Relaxed structures: ZnGeO3

In ZnGeO3, a fraction x of the Zn atoms was replaced by Cd. Every composition used one cell of 10 atoms with 2 of these sites, and the atoms and the lattice relaxed.

ZnCdGe2O6 (R3), relaxed in r2SCAN (VASP):
{"group": "R3", "cell": {"a": 5.156, "c": 13.053}, "sites": [["Cd", "3a", 0, 0, 0.2591], ["Ge", "3a", 0, 0, 0.0016], ["Ge", "3a", 0, 0, 0.4994], ["O", "9b", 0.0548, 0.3367, 0.0779], ["O", "9b", 0.0872, 0.7428, 0.5747], ["Zn", "3a", 0, 0, 0.777]]}

ZnCdGe2O6 (R3), relaxed in PBEsol (VASP):
{"group": "R3", "cell": {"a": 5.162, "c": 13.086}, "sites": [["Cd", "3a", 0, 0, 0.7393], ["Ge", "3a", 0, 0, 0.5003], ["Ge", "3a", 0, 0, 0.9977], ["O", "9b", 0.0045, 0.386, 0.256], ["O", "9b", 0.0124, 0.5943, 0.7594], ["Zn", "3a", 0, 0, 0.2218]]}
